Tetragonal RuRh2Pt from first principles

RuRh2Pt was built from IrRh2Pt (I4/mmm) by replacing Ir by Ru.

The geometry is from r2SCAN (our DFT code, 500 eV cutoff) under symmetry constraints. Values from PBEsol (our DFT code) follow a separate relaxation.

Computing times, on virtual CPUs of a shared AMD EPYC server
Method | k-points | One run
r2SCAN (our DFT code) | 13×13×13 | 55 s on 1 CPU
PBEsol (our DFT code) | 13×13×13 | 39 s on 1 CPU
OFR2 (VASP) | 13×13×13 | not given
r2SCAN+SOC (our DFT code) | 13×13×13 | 1.7 min on 1 CPU
HSE06 (our DFT code) | 11×11×11 | 44 s on 8 CPUs
One run is the wall time to compute the 4-atom cell from scratch, at fixed geometry with those k-points, plus any analysis of its bands, orbitals and charges, which differs between methods.

The plasma energy is the unscreened one, from the bands' slopes on the Fermi surface, which was sampled on a fine grid of its own, and not on the k-mesh. It is not the plasmon's energy, which is shifted by transitions between bands. Among metals that have been measured, Drude fits to optical data mostly come within 10% of such values for simple and noble metals. They are up to about 40% lower for transition metals and their compounds, and lower still for strongly correlated ones. The mean over directions is a root mean square. Spin-orbit coupling can matter with Pt: in tests on metals with 5d elements, it lowered the plasma energy by 5% typically and 17% at most. The resistivity is only the part that phonons cause in a perfect, ordered crystal, by the Boltzmann equation with harmonic phonons and no thermal expansion. In tests, half of 74 compounds measured 1.1 to 2 times r2SCAN's value, or 1.2 to 2.1 times PBEsol's, in part from their defects. A quarter measured more, carbides often several times as much, and a few about a third less than was computed. Spin-orbit coupling is left out, and can matter with Pt: in tests with Ta, W, Re, Ir and Pt, leaving it out put the resistivity 4 to 36% low. The mean over directions is the inverse of the mean conductivity, and is near a polycrystal's value.

data_RuRh2Pt
_symmetry_space_group_name_H-M 'I4/mmm'
_symmetry_Int_Tables_number 139
_cell_length_a 3.822
_cell_length_b 3.822
_cell_length_c 7.68
_cell_angle_alpha 90
_cell_angle_beta 90
_cell_angle_gamma 90
loop_
_atom_site_label
_atom_site_fract_x
_atom_site_fract_y
_atom_site_fract_z
Rh1 0 0.5 0.25
Ru1 0 0 0
Pt1 0 0 0.5

Property | Method and value
Formation energy (eV/atom) | r2SCAN gives −0.009, PBEsol gives −0.010
Volume per atom (Å³) | r2SCAN gives 14.02, PBEsol gives 13.81
Resistivity from phonons at 300 K (mean over directions), in μΩ cm | r2SCAN gives 8.4, PBEsol gives 7.7
Drude plasma energy (mean over directions), in eV | r2SCAN gives 7.79, PBEsol gives 7.72

It has no band gap in r2SCAN, and the states at the Fermi level are mainly Rh d and Ru d. It has none in HSE06 either.

At 0 K, r2SCAN finds no imaginary vibration in a supercell of 500 atoms.